Relaxed structures from a DFT study of Sr on Hf's site in HfO2 (P21/c)

They can include metastable forms and reference structures, such as a clean host or a free molecule. Learned potentials proposed many of the starting structures, and made any amorphous part.

A periodic cell (Hf23O48Sr, charge -2), relaxed in r2SCAN:
72
Lattice="5.9776 -5.1817 -5.2301 5.9776 5.1817 -5.2301 3.3847 0 10.4407" pbc="T T T"
O 8.441 0.832 -7.031
Hf 10.212 -0.198 -6.779
Hf 7.321 -2.796 -6.31
Hf 7.286 2.374 -6.328
O 9.045 -1.687 -6.094
O 10.867 1.218 -5.313
O 6.094 3.771 -5.29
O 11.364 -1.253 -5.108
O 6.232 -1.247 -5.122
O 8.075 -3.264 -4.481
O 8.029 1.747 -4.424
Hf 9.764 -2.348 -4.175
Hf 9.805 2.779 -4.149
Hf 6.872 0.21 -3.718
Hf 11.98 0.217 -3.701
O 8.628 -0.808 -3.438
O 5.29 1.269 -2.759
O 10.405 1.341 -2.718
O 5.163 -3.743 -2.617
O 5.839 -1.324 -2.512
O 10.897 -1.318 -2.497
O 5.636 3.696 -2.446
O 2.503 0.851 -1.806
O 7.608 0.87 -1.809
O 12.704 0.85 -1.806
O 7.681 -4.29 -1.599
Hf 14.44 -0.219 -1.553
Hf 4.23 -0.239 -1.546
Hf 9.327 -0.209 -1.531
Hf 6.444 -2.831 -1.087
Hf 6.419 2.352 -1.085
O 3.036 -1.729 -0.811
O 8.162 -1.707 -0.81
O 8.15 3.432 -0.811
O 4.867 1.241 -0.13
O 9.976 1.261 -0.12
O 5.362 -1.258 0.094
O 10.464 -1.246 0.108
O 7.17 1.723 0.825
O 12.279 1.748 0.81
O 7.143 -3.396 0.881
Hf 8.899 -2.373 1.079
Hf 8.892 2.803 1.066
Sr 0.905 0.131 1.488
Hf 5.995 0.199 1.537
Hf 11.121 0.223 1.511
O 12.844 -0.829 1.732
O 7.753 -0.835 1.782
O 7.73 4.324 1.78
O 2.857 -0.933 1.893
O 9.564 -3.86 2.446
O 4.447 1.348 2.489
O 9.533 1.347 2.484
O 10.033 -1.334 2.706
O 10.057 3.847 2.666
O 5.095 -1.346 2.75
O 6.755 0.879 3.419
Hf 3.362 -0.225 3.717
Hf 8.465 -0.223 3.69
Hf 5.596 -2.804 4.136
Hf 5.556 2.377 4.121
O 7.292 -1.704 4.415
O 7.203 3.491 4.392
O 9.017 -3.838 4.961
O 9.108 1.213 5.095
O 4.028 1.267 5.121
O 4.487 -1.255 5.324
O 6.315 1.712 6.021
Hf 8.068 -2.4 6.304
Hf 8.009 2.788 6.281
Hf 5.144 0.205 6.739
O 6.874 -0.883 7.017

A periodic cell (Hf23O48Sr), relaxed in r2SCAN:
72
Lattice="5.9776 -5.1817 -5.2301 5.9776 5.1817 -5.2301 3.3847 0 10.4407" pbc="T T T"
O 8.395 0.759 -6.996
Hf 10.147 -0.252 -6.737
Hf 7.272 2.362 -6.353
O 8.936 -1.88 -5.885
O 10.864 1.218 -5.357
O 6.287 -1.302 -5.127
O 11.309 -1.272 -5.081
O 7.992 1.798 -4.426
Hf 9.79 2.75 -4.209
Hf 9.824 -2.327 -4.035
Hf 6.859 0.228 -3.737
Hf 11.998 0.237 -3.746
O 8.649 -0.744 -3.493
O 7.939 -3.094 -2.994
O 10.442 1.347 -2.752
O 5.266 1.289 -2.741
O 5.167 -3.798 -2.623
O 5.778 -1.275 -2.545
O 10.887 -1.321 -2.501
O 5.627 3.732 -2.435
O 7.891 -4.105 -1.876
O 7.613 0.922 -1.852
O 12.775 0.905 -1.894
O 2.421 0.836 -1.728
Hf 9.317 -0.165 -1.552
Hf 14.444 -0.248 -1.583
Hf 4.183 -0.213 -1.544
Hf 6.413 -2.746 -1.193
Hf 6.399 2.356 -1.102
O 3.036 -1.769 -0.863
O 8.118 3.559 -0.857
O 8.114 -1.616 -0.814
O 9.995 1.277 -0.154
O 4.824 1.251 -0.1
O 5.376 -1.281 0.047
O 10.444 -1.252 0.085
O 7.209 -3.518 0.662
O 7.195 1.699 0.753
O 12.333 1.677 0.785
Hf 8.869 -2.373 0.99
Hf 8.892 2.805 1.033
Sr 0.918 0.051 1.422
Hf 6.02 0.192 1.486
Hf 11.114 0.213 1.491
O 7.717 -0.897 1.787
O 12.766 -0.931 1.839
O 2.981 -0.837 1.783
O 7.698 4.266 1.795
O 9.538 -3.85 2.383
O 9.538 1.338 2.446
O 4.525 1.335 2.488
O 9.997 -1.33 2.648
O 10.039 3.843 2.64
O 5.138 -1.348 2.764
O 6.792 0.907 3.384
Hf 3.543 -0.299 3.66
Hf 8.439 -0.214 3.676
Hf 10.573 -2.742 3.953
Hf 5.643 -2.83 4.126
Hf 5.575 2.376 4.132
O 7.322 -1.709 4.443
O 7.161 3.554 4.44
O 9.146 -3.834 4.958
O 4.04 1.226 5.071
O 9.092 1.181 5.097
O 9.45 3.733 5.119
O 4.518 -1.29 5.311
O 6.306 1.696 6.023
Hf 8.072 -2.399 6.319
Hf 7.992 2.78 6.292
Hf 5.133 0.183 6.724
O 6.848 -0.881 7.015

A periodic cell (Hf23O48Sr, charge +2), relaxed in r2SCAN:
72
Lattice="5.9776 -5.1817 -5.2301 5.9776 5.1817 -5.2301 3.3847 0 10.4407" pbc="T T T"
O 8.583 0.973 -7.094
Hf 10.19 -0.348 -6.854
Hf 7.322 -2.748 -6.222
O 9.002 -1.641 -6.035
O 10.948 1.249 -5.678
O 6.059 3.761 -5.278
O 6.135 -1.243 -5.11
O 11.327 -1.235 -5.115
Hf 9.853 2.474 -4.506
O 8.054 -3.27 -4.438
O 7.997 1.737 -4.443
Hf 9.752 -2.332 -4.116
O 5.459 -4.021 -3.737
Hf 6.842 0.198 -3.703
Hf 12.051 0.17 -3.722
O 8.584 -0.811 -3.41
O 10.474 1.378 -2.85
O 5.267 1.217 -2.738
O 5.709 -1.488 -2.495
O 10.896 -1.289 -2.493
O 5.696 3.691 -2.505
O 12.695 0.835 -1.798
O 7.593 0.871 -1.824
O 7.622 -4.302 -1.708
O 2.498 0.918 -1.739
Hf 14.391 -0.307 -1.525
Hf 4.22 -0.203 -1.496
Hf 9.346 -0.168 -1.549
Hf 6.637 -2.721 -1.067
Hf 11.547 2.31 -1.098
Hf 6.429 2.363 -1.086
O 8.124 3.506 -0.817
O 8.233 -1.646 -0.74
O 2.877 -1.562 -0.649
O 9.951 1.298 -0.173
O 4.848 1.273 -0.09
O 5.366 -1.277 0.105
O 10.463 -1.22 0.148
O 7.182 1.741 0.793
O 12.228 1.755 0.753
O 7.159 -3.402 0.865
Hf 8.913 2.8 1.057
Hf 8.905 -2.31 1.203
Sr 1.458 -0.238 1.369
Hf 11.121 0.222 1.518
Hf 5.986 0.304 1.507
O 12.776 -0.921 1.775
O 7.661 -0.835 1.813
O 7.735 4.298 1.807
O 3.622 -1.179 2.139
O 9.538 1.334 2.47
O 4.359 1.369 2.572
O 9.487 -3.813 2.67
O 10.01 3.841 2.698
O 10.014 -1.278 2.752
O 4.934 -1.156 2.847
O 6.713 0.936 3.38
Hf 8.411 -0.17 3.674
Hf 3.328 -0.071 3.976
Hf 10.595 2.365 4.073
Hf 5.516 2.409 4.172
O 7.179 -1.645 4.39
O 7.166 3.471 4.423
O 9.1 1.221 5.084
O 8.951 -3.928 5.193
O 3.946 1.34 5.282
O 4.463 -1.196 5.398
O 6.3 1.661 6.018
Hf 7.905 -2.239 6.25
Hf 8 2.755 6.282
Hf 5.098 0.26 6.865
O 6.759 -0.879 7.14

A periodic cell (Hf23O48Sr, charge +1, atomic moments summing to 0.9 μB), relaxed in r2SCAN:
72
Lattice="5.9776 -5.1817 -5.2301 5.9776 5.1817 -5.2301 3.3847 0 10.4407" pbc="T T T"
O 8.408 0.777 -7.002
Hf 10.147 -0.248 -6.74
Hf 7.261 2.355 -6.354
O 8.94 -1.863 -5.867
O 10.84 1.225 -5.327
O 6.284 -1.313 -5.103
O 11.338 -1.262 -5.092
O 8.005 1.738 -4.421
Hf 9.767 2.741 -4.176
Hf 9.917 -2.341 -4.085
Hf 6.808 0.222 -3.729
Hf 12.009 0.242 -3.734
O 8.617 -0.816 -3.459
O 7.972 -3.072 -3.13
O 5.26 1.284 -2.74
O 10.433 1.329 -2.739
O 5.199 -3.794 -2.591
O 5.764 -1.275 -2.52
O 10.883 -1.318 -2.507
O 5.622 3.73 -2.435
O 7.966 -3.916 -1.971
O 7.63 0.923 -1.869
O 12.793 0.936 -1.914
O 2.424 0.854 -1.716
Hf 14.444 -0.25 -1.578
Hf 4.16 -0.21 -1.531
Hf 9.329 -0.17 -1.522
Hf 6.341 -2.722 -1.13
Hf 6.427 2.357 -1.12
O 8.109 3.602 -0.852
O 3.012 -1.754 -0.817
O 8.078 -1.598 -0.801
O 4.847 1.261 -0.11
O 9.998 1.278 -0.148
O 5.348 -1.285 0.076
O 10.429 -1.257 0.091
O 7.232 -3.559 0.618
O 7.214 1.688 0.731
O 12.345 1.659 0.783
Hf 8.872 -2.38 0.993
Hf 8.896 2.812 1.04
Sr 0.899 0.04 1.418
Hf 6.047 0.194 1.489
Hf 11.11 0.213 1.502
O 2.948 -0.851 1.827
O 7.707 -0.929 1.805
O 7.689 4.249 1.818
O 12.757 -0.937 1.857
O 9.547 -3.847 2.384
O 4.547 1.329 2.471
O 9.537 1.341 2.451
O 10.039 3.847 2.647
O 9.995 -1.324 2.661
O 5.129 -1.348 2.773
O 6.806 0.919 3.371
Hf 3.567 -0.299 3.669
Hf 8.438 -0.219 3.683
Hf 10.57 -2.737 3.963
Hf 5.651 -2.833 4.139
Hf 5.582 2.378 4.127
O 7.31 -1.689 4.474
O 7.145 3.578 4.46
O 9.147 -3.835 4.964
O 4.036 1.234 5.055
O 9.089 1.172 5.103
O 9.443 3.715 5.122
O 4.517 -1.287 5.314
O 6.306 1.683 6.013
Hf 8.066 -2.4 6.331
Hf 7.978 2.782 6.296
Hf 5.13 0.185 6.729
O 6.834 -0.896 7.045

A periodic cell (Hf47O96Sr, charge -2), relaxed in r2SCAN:
144
Lattice="-4.249 10.3634 -5.2171 -4.249 -10.3634 -5.2171 -6.8419 0 10.4537" pbc="T T T"
Sr -7.598 0.132 -8.949
O -8.854 -1.49 -7.638
O -6.859 -4.316 -7.029
O -6.795 0.894 -6.8
Hf -10.251 -0.209 -6.738
Hf -8.049 -2.835 -6.296
Hf -8.04 2.346 -6.289
O -6.331 -1.745 -6.011
O -6.322 3.479 -6.007
O -4.59 -9.011 -5.471
O -4.484 -3.914 -5.338
O -9.611 1.235 -5.27
O -4.453 1.267 -5.304
O -4.5 6.382 -5.337
O -9.12 -1.263 -5.068
O -7.297 -3.474 -4.389
O -7.319 6.894 -4.416
O -7.332 1.773 -4.33
Hf -5.546 -7.584 -4.129
Hf -10.683 -2.371 -4.122
Hf -5.581 -2.375 -4.139
Hf -5.578 2.803 -4.131
Hf -5.608 7.965 -4.146
Hf -8.456 -4.983 -3.686
Hf -3.344 -4.961 -3.696
Hf -8.476 0.219 -3.675
Hf -3.357 0.224 -3.697
Hf -8.468 5.387 -3.695
Hf -3.353 5.388 -3.707
O -6.741 -6.066 -3.409
O -11.85 -0.87 -3.393
O -6.756 -0.864 -3.416
O -6.747 4.32 -3.412
O -10.024 -3.851 -2.723
O -4.93 -3.849 -2.733
O -10.045 1.334 -2.688
O -4.941 1.325 -2.723
O -4.933 6.443 -2.748
O -5.077 -8.927 -2.59
O -4.395 -6.491 -2.499
O -9.555 -1.341 -2.471
O -4.455 -1.338 -2.503
O -9.536 3.841 -2.493
O -4.441 3.823 -2.495
O -7.721 -4.333 -1.793
O -2.612 -4.304 -1.802
O -7.739 0.844 -1.769
O -12.841 0.856 -1.779
O -2.634 0.869 -1.817
O -7.725 6.047 -1.795
Hf -5.993 -5.419 -1.531
Hf -11.126 -0.225 -1.493
Hf -6.007 -0.218 -1.524
Hf -6.003 4.958 -1.53
Hf -8.889 -2.82 -1.083
Hf -3.809 -2.812 -1.098
Hf -8.9 2.367 -1.068
Hf -3.781 2.373 -1.082
Hf -8.887 7.562 -1.074
O -7.169 -6.922 -0.806
O -12.307 -1.723 -0.782
O -7.174 -1.74 -0.815
O -2.176 -1.681 -0.812
O -7.175 3.443 -0.811
O -2.099 3.493 -0.803
O -7.191 8.646 -0.781
O -10.436 -3.956 -0.119
O -5.373 -3.939 -0.118
O -10.461 1.248 -0.092
O -5.359 1.254 -0.118
O -10.456 6.446 -0.102
O -5.36 6.429 -0.114
O -9.967 -6.451 0.128
O -4.876 -6.442 0.118
O -9.966 -1.27 0.122
O -4.889 -1.256 0.115
O -9.944 3.942 0.117
O -4.874 3.925 0.116
O -8.151 -8.636 0.823
O -13.274 -3.462 0.815
O -8.156 -3.451 0.818
O -8.157 1.726 0.823
O -3.056 1.734 0.812
O -13.233 1.932 0.764
O -8.15 6.901 0.821
Hf -6.429 -7.565 1.097
Hf -11.512 -2.403 1.104
Hf -6.436 -2.375 1.088
Hf -11.542 2.828 1.078
Hf -6.439 2.8 1.085
Hf -9.315 -4.976 1.535
Hf -4.216 0.216 1.519
Hf -9.322 5.399 1.544
Hf -9.338 0.203 1.556
O -7.585 -6.031 1.784
O -2.514 -0.854 1.783
O -7.582 -0.85 1.794
O -7.599 4.312 1.804
O -12.682 4.375 1.799
O -12.472 -0.933 1.913
O -10.885 -3.859 2.508
O -5.771 -3.843 2.491
O -5.788 1.34 2.49
O -10.875 1.35 2.525
O -10.885 6.529 2.511
O -10.405 -6.508 2.734
O -5.293 -1.342 2.724
O -5.294 3.839 2.731
O -10.396 9.036 2.694
O -10.233 -1.35 2.776
O -10.395 3.862 2.751
O -8.563 -4.303 3.414
O -3.517 0.831 3.436
O -8.559 0.877 3.431
O -8.572 6.038 3.426
Hf -11.983 -5.4 3.714
Hf -6.84 -5.383 3.691
Hf -11.978 -0.226 3.736
Hf -6.853 -0.216 3.696
Hf -11.988 4.952 3.71
Hf -6.863 4.955 3.698
Hf -9.735 -2.807 4.149
Hf -4.641 2.366 4.137
Hf -9.784 7.556 4.142
Hf -9.744 -7.975 4.158
Hf -9.756 2.371 4.151
O -7.99 -6.871 4.357
O -8.006 -1.725 4.428
O -8.029 3.455 4.422
O -6.203 1.256 5.097
O -10.986 8.94 5.176
O -10.852 -6.406 5.338
O -5.711 -1.25 5.332
O -10.85 -1.258 5.357
O -10.829 3.903 5.354
O -9.008 -3.445 6.048
O -8.993 1.713 6.04
Hf -7.284 -2.365 6.313
Hf -7.288 2.803 6.318
Hf -5.076 0.215 6.75
O -8.48 -0.87 7.028
O -8.47 4.303 7.037
O -6.632 1.326 7.68
Hf -7.745 -0.221 8.916

A periodic cell (Hf47O96Sr), relaxed in r2SCAN:
144
Lattice="-4.249 10.3634 -5.2171 -4.249 -10.3634 -5.2171 -6.8419 0 10.4537" pbc="T T T"
Sr -7.564 0.068 -9.013
O -8.826 -1.457 -7.671
O -6.856 -4.274 -7.055
O -6.576 1.085 -7.058
Hf -10.254 -0.194 -6.751
Hf -8.061 -2.808 -6.316
Hf -8.052 2.452 -6.343
O -6.348 -1.623 -6.039
O -6.359 3.566 -5.953
O -4.464 -8.993 -5.47
O -4.488 -3.929 -5.346
O -4.438 1.22 -5.313
O -9.609 1.262 -5.289
O -4.501 6.372 -5.338
O -9.121 -1.248 -5.086
O -7.256 1.649 -4.503
O -7.276 -3.471 -4.44
O -7.324 6.858 -4.43
Hf -5.554 -7.566 -4.126
Hf -10.688 -2.35 -4.129
Hf -5.588 -2.359 -4.141
Hf -5.583 2.794 -4.136
Hf -5.634 7.959 -4.15
Hf -8.462 -4.963 -3.711
Hf -3.352 -4.944 -3.704
Hf -8.476 0.22 -3.696
Hf -3.358 0.22 -3.685
Hf -8.484 5.372 -3.674
Hf -3.376 5.383 -3.723
O -6.764 -6.073 -3.41
O -11.864 -0.852 -3.374
O -6.777 -0.894 -3.394
O -6.793 4.242 -3.365
O -4.945 6.447 -2.754
O -10.031 -3.849 -2.743
O -4.941 -3.816 -2.739
O -10.051 1.32 -2.679
O -4.93 1.328 -2.724
O -5.015 -8.926 -2.61
O -4.441 -6.425 -2.499
O -9.564 -1.336 -2.479
O -4.46 -1.316 -2.507
O -9.571 3.824 -2.452
O -4.439 3.836 -2.499
O -7.725 -4.3 -1.828
O -2.612 -4.278 -1.827
O -7.717 0.892 -1.818
O -2.603 0.898 -1.832
O -7.715 6.057 -1.81
O -12.901 0.856 -1.676
Hf -6.03 -5.395 -1.529
Hf -11.14 -0.213 -1.481
Hf -6.014 -0.219 -1.522
Hf -6.007 4.951 -1.527
Hf -8.892 -2.798 -1.099
Hf -3.827 -2.81 -1.102
Hf -8.904 2.351 -1.052
Hf -3.779 2.378 -1.09
Hf -8.889 7.546 -1.081
O -7.196 -6.88 -0.763
O -12.307 -1.733 -0.794
O -7.186 -1.724 -0.796
O -2.203 -1.668 -0.81
O -7.207 3.463 -0.781
O -2.084 3.505 -0.804
O -7.198 8.664 -0.781
O -12.362 3.324 -0.628
O -10.43 -3.946 -0.138
O -5.384 -3.946 -0.11
O -5.344 1.259 -0.124
O -10.452 6.413 -0.099
O -5.352 6.446 -0.128
O -10.509 1.251 -0.042
O -4.867 -6.465 0.12
O -9.968 -6.44 0.114
O -9.961 -1.275 0.117
O -4.892 -1.261 0.113
O -4.877 3.927 0.107
O -9.998 3.909 0.172
O -8.154 -8.656 0.829
O -8.141 -3.485 0.816
O -13.288 -3.448 0.815
O -8.147 1.696 0.81
O -3.018 1.71 0.782
O -8.149 6.908 0.819
Hf -6.439 -7.591 1.104
Hf -11.517 -2.432 1.066
Hf -6.423 -2.396 1.097
Hf -6.431 2.8 1.083
Hf -11.476 2.839 1.24
Hf -9.305 -4.975 1.516
Hf -9.296 0.178 1.545
Hf -4.211 0.216 1.507
Hf -9.304 5.419 1.548
O -7.568 -0.875 1.798
O -2.513 -0.861 1.787
O -7.608 4.301 1.804
O -12.669 4.413 1.773
O -7.652 -6.133 1.896
O -12.373 -0.868 1.853
O -13.344 2.085 2.292
O -10.869 -3.865 2.49
O -5.809 -3.895 2.517
O -5.779 1.326 2.478
O -10.876 6.533 2.516
O -10.796 1.324 2.551
O -10.451 -6.498 2.687
O -5.275 -1.368 2.716
O -5.291 3.837 2.716
O -10.398 9.044 2.69
O -10.203 -1.364 2.811
O -10.409 3.845 2.762
O -8.532 0.854 3.44
O -3.496 0.866 3.412
O -8.57 6.03 3.425
O -8.588 -4.392 3.457
Hf -12.024 -5.367 3.697
Hf -11.794 -0.308 3.718
Hf -6.833 -0.228 3.691
Hf -12.007 4.979 3.716
Hf -6.846 4.963 3.68
Hf -6.89 -5.465 3.759
Hf -9.87 -7.915 3.986
Hf -4.644 2.367 4.133
Hf -9.784 7.55 4.132
Hf -9.697 -2.851 4.162
Hf -9.728 2.35 4.167
O -7.977 -1.764 4.417
O -8.027 3.457 4.404
O -6.194 1.252 5.082
O -11.011 8.925 5.155
O -10.813 -6.445 5.336
O -5.704 -1.255 5.335
O -10.814 -1.299 5.361
O -10.838 3.872 5.353
O -9.004 -3.442 6.049
O -8.989 1.702 6.03
Hf -7.276 -2.375 6.311
Hf -7.309 2.818 6.27
Hf -5.086 0.197 6.742
O -8.478 -0.882 7.032
O -8.489 4.311 7.022
O -6.642 1.347 7.642
Hf -7.759 -0.247 8.901

A periodic cell (Hf47O96Sr, charge +2), relaxed in r2SCAN:
144
Lattice="-4.249 10.3634 -5.2171 -4.249 -10.3634 -5.2171 -6.8419 0 10.4537" pbc="T T T"
O -8.797 -1.438 -7.663
O -6.842 -4.28 -7.042
O -6.855 0.886 -6.909
Hf -10.312 -0.353 -6.72
Hf -8.05 -2.825 -6.288
Hf -7.918 2.424 -6.221
O -6.359 -1.673 -6.003
O -6.271 3.499 -5.94
O -9.551 1.262 -5.528
O -4.602 -9.099 -5.321
O -4.498 -3.91 -5.347
O -4.492 6.386 -5.343
O -4.463 1.327 -5.213
O -9.166 -1.268 -5.06
O -7.307 -3.46 -4.399
O -7.315 6.863 -4.421
O -7.295 1.762 -4.326
Hf -5.663 -7.435 -4.231
Hf -10.701 -2.398 -4.087
Hf -5.586 -2.399 -4.11
Hf -5.624 7.97 -4.135
Hf -5.554 2.849 -4.046
O -4.717 -9.218 -3.825
Hf -8.492 -4.957 -3.693
Hf -3.341 -4.993 -3.682
Hf -8.449 0.196 -3.703
Hf -8.479 5.392 -3.683
Hf -3.378 5.387 -3.687
Hf -3.346 0.223 -3.636
O -6.777 -6.009 -3.404
O -6.75 -0.868 -3.412
O -6.757 4.326 -3.382
O -11.909 -0.942 -3.33
O -10.031 1.297 -2.778
O -10.034 -3.86 -2.719
O -4.926 -3.908 -2.732
O -4.935 1.335 -2.674
O -4.941 6.463 -2.735
O -4.506 -6.693 -2.495
O -4.479 -1.367 -2.468
O -9.552 -1.346 -2.476
O -9.527 3.821 -2.492
O -4.431 3.853 -2.484
O -7.717 -4.331 -1.799
O -2.629 -4.344 -1.804
O -7.748 0.829 -1.78
O -12.799 0.897 -1.816
O -2.621 0.87 -1.785
O -7.743 6.06 -1.783
Hf -6.016 -5.431 -1.513
Hf -11.1 -0.22 -1.517
Hf -6.007 -0.224 -1.503
Hf -6.027 4.985 -1.509
Hf -8.831 -2.813 -1.106
Hf -3.84 -2.846 -1.076
Hf -8.872 2.371 -1.098
Hf -3.822 2.37 -1.08
Hf -8.934 7.547 -1.07
O -2.105 3.514 -0.862
O -7.2 -6.905 -0.794
O -7.171 -1.736 -0.801
O -2.21 -1.709 -0.79
O -7.167 3.44 -0.807
O -12.429 -1.579 -0.651
O -7.243 8.654 -0.735
O -10.399 -4.04 -0.173
O -5.398 -3.947 -0.101
O -10.442 1.242 -0.114
O -5.38 1.251 -0.098
O -10.481 6.443 -0.097
O -5.372 6.447 -0.11
O -9.954 -6.493 0.13
O -4.855 -6.439 0.12
O -9.991 -1.331 0.124
O -4.905 -1.262 0.14
O -9.945 3.938 0.122
O -4.878 3.937 0.114
O -13.199 1.839 0.745
O -8.111 -8.715 0.777
O -8.165 -3.474 0.81
Hf -11.483 -2.706 0.826
O -8.145 1.732 0.81
O -3.091 1.762 0.791
O -8.167 6.882 0.815
O -13.352 -3.362 0.853
Hf -6.413 -7.59 1.052
Hf -6.452 -2.377 1.107
Hf -11.538 2.823 1.099
Hf -6.417 2.794 1.084
Sr -13.882 -0.265 1.398
Hf -9.251 -5.04 1.538
Hf -4.226 0.216 1.527
Hf -9.318 0.272 1.504
Hf -9.319 5.39 1.545
O -7.563 -6.089 1.801
O -7.659 -0.882 1.817
O -2.569 -0.927 1.834
O -12.721 4.306 1.845
O -7.614 4.291 1.808
O -11.702 -1.167 2.205
O -5.792 -3.851 2.507
O -10.829 -3.808 2.482
O -5.793 1.313 2.521
O -10.905 6.515 2.504
O -10.927 1.358 2.559
O -10.396 -6.499 2.729
O -5.336 -1.336 2.744
O -5.292 3.816 2.717
O -10.386 3.874 2.765
O -10.374 -1.17 2.869
O -8.553 -4.338 3.425
O -8.59 0.893 3.401
O -3.418 0.895 3.366
O -8.547 6.079 3.456
Hf -11.974 -5.374 3.671
Hf -6.804 -5.403 3.704
Hf -6.889 -0.21 3.705
Hf -6.862 4.886 3.66
Hf -11.968 4.964 3.718
Hf -12.02 -0.078 4.004
Hf -4.64 2.339 4.146
Hf -9.85 7.549 4.098
Hf -9.67 -7.952 4.179
Hf -9.73 -2.899 4.191
Hf -9.741 2.398 4.167
O -7.997 -6.859 4.389
O -8.109 -1.701 4.432
O -8.024 3.437 4.436
O -6.219 1.238 5.149
O -11.016 8.947 5.169
O -10.862 -6.409 5.324
O -5.765 -1.263 5.332
O -10.878 -1.236 5.424
O -10.812 3.911 5.382
O -9.009 -3.52 6.021
O -8.983 1.691 6.054
Hf -7.291 -2.383 6.295
Hf -7.28 2.79 6.345
Hf -5.089 0.212 6.78
O -8.441 4.363 6.995
O -8.521 -0.938 7.062
O -6.664 1.324 7.81
O -6.177 -1.348 7.899
Hf -7.798 -0.314 8.905

A periodic cell (Hf23O48Sr, charge +2), relaxed in HSE06:
72
Lattice="5.9776 -5.1817 -5.2301 5.9776 5.1817 -5.2301 3.3847 0 10.4407" pbc="T T T"
O 8.595 0.987 -7.096
Hf 10.191 -0.345 -6.848
Hf 7.32 -2.748 -6.219
O 8.995 -1.631 -6.024
O 10.953 1.246 -5.67
O 6.06 3.768 -5.28
O 6.132 -1.243 -5.112
O 11.323 -1.241 -5.122
Hf 9.849 2.474 -4.503
O 8.058 -3.291 -4.44
O 7.992 1.743 -4.438
Hf 9.749 -2.339 -4.115
O 5.46 -4.038 -3.769
Hf 6.843 0.193 -3.702
Hf 12.049 0.171 -3.726
O 8.585 -0.816 -3.408
O 10.471 1.375 -2.843
O 5.272 1.223 -2.735
O 5.707 -1.484 -2.5
O 10.898 -1.294 -2.498
O 5.702 3.698 -2.51
O 12.696 0.846 -1.805
O 2.505 0.93 -1.751
O 7.592 0.866 -1.823
O 7.607 -4.312 -1.719
Hf 14.391 -0.295 -1.525
Hf 4.217 -0.202 -1.493
Hf 9.347 -0.17 -1.549
Hf 6.636 -2.72 -1.073
Hf 11.544 2.321 -1.099
Hf 6.432 2.364 -1.088
O 8.127 3.507 -0.818
O 8.237 -1.654 -0.741
O 2.869 -1.546 -0.632
O 9.954 1.297 -0.17
O 4.852 1.275 -0.086
O 5.359 -1.279 0.1
O 10.46 -1.219 0.147
O 12.229 1.75 0.747
O 7.184 1.741 0.791
O 7.158 -3.401 0.86
Hf 8.915 2.8 1.057
Hf 8.904 -2.312 1.203
Sr 1.458 -0.245 1.368
Hf 11.124 0.222 1.522
Hf 5.988 0.303 1.506
O 12.771 -0.931 1.787
O 7.658 -0.839 1.817
O 7.737 4.302 1.806
O 3.628 -1.179 2.152
O 9.544 1.334 2.475
O 4.359 1.362 2.575
O 9.496 -3.812 2.67
O 10.006 3.844 2.696
O 10.011 -1.276 2.752
O 4.901 -1.167 2.817
O 6.716 0.942 3.372
Hf 8.412 -0.168 3.676
Hf 3.322 -0.061 3.976
Hf 10.603 2.37 4.073
Hf 5.517 2.408 4.173
O 7.177 -1.636 4.4
O 7.169 3.478 4.427
O 9.108 1.225 5.088
O 8.953 -3.934 5.221
O 3.953 1.342 5.286
O 4.464 -1.2 5.39
O 6.309 1.652 6.007
Hf 7.903 -2.244 6.254
Hf 8.001 2.756 6.282
Hf 5.099 0.26 6.863
O 6.753 -0.89 7.152

A periodic cell (Hf23O48Sr), relaxed in HSE06:
72
Lattice="5.9776 -5.1817 -5.2301 5.9776 5.1817 -5.2301 3.3847 0 10.4407" pbc="T T T"
O 8.389 0.753 -6.991
Hf 10.144 -0.253 -6.733
Hf 7.272 2.362 -6.353
O 8.937 -1.889 -5.881
O 10.863 1.22 -5.35
O 6.287 -1.303 -5.126
O 11.305 -1.274 -5.086
O 7.985 1.812 -4.42
Hf 9.785 2.754 -4.201
Hf 9.817 -2.331 -4.036
Hf 6.866 0.226 -3.738
Hf 11.998 0.235 -3.742
O 8.667 -0.725 -3.498
O 7.933 -3.125 -3.016
O 5.27 1.29 -2.737
O 10.45 1.353 -2.742
O 5.172 -3.807 -2.615
O 5.776 -1.277 -2.545
O 10.889 -1.32 -2.502
O 5.628 3.736 -2.444
O 7.906 -4.065 -1.926
O 7.615 0.924 -1.855
O 12.783 0.918 -1.903
O 2.417 0.832 -1.727
Hf 9.32 -0.162 -1.552
Hf 14.445 -0.244 -1.583
Hf 4.182 -0.214 -1.54
Hf 6.407 -2.751 -1.187
Hf 6.397 2.358 -1.103
O 3.043 -1.778 -0.861
O 8.111 3.567 -0.857
O 8.112 -1.618 -0.819
O 4.824 1.25 -0.095
O 9.999 1.276 -0.149
O 5.373 -1.283 0.047
O 10.438 -1.254 0.081
O 7.218 -3.537 0.644
O 7.196 1.695 0.746
O 12.341 1.666 0.783
Hf 8.866 -2.376 0.988
Hf 8.889 2.805 1.029
Sr 0.913 0.046 1.428
Hf 6.018 0.193 1.485
Hf 11.114 0.207 1.492
O 7.711 -0.904 1.789
O 2.976 -0.82 1.774
O 7.692 4.257 1.804
O 12.756 -0.946 1.855
O 9.54 -3.852 2.386
O 9.541 1.339 2.448
O 4.528 1.34 2.495
O 9.99 -1.33 2.644
O 10.034 3.842 2.64
O 5.124 -1.34 2.766
O 6.797 0.915 3.375
Hf 3.532 -0.291 3.659
Hf 8.441 -0.213 3.676
Hf 10.576 -2.741 3.951
Hf 5.642 -2.83 4.13
Hf 5.58 2.381 4.134
O 7.321 -1.704 4.45
O 7.161 3.568 4.455
O 9.157 -3.835 4.965
O 4.043 1.229 5.072
O 9.097 1.185 5.097
O 9.452 3.74 5.121
O 4.512 -1.291 5.309
O 6.31 1.687 6.018
Hf 8.08 -2.403 6.32
Hf 7.992 2.779 6.294
Hf 5.135 0.18 6.725
O 6.846 -0.891 7.023
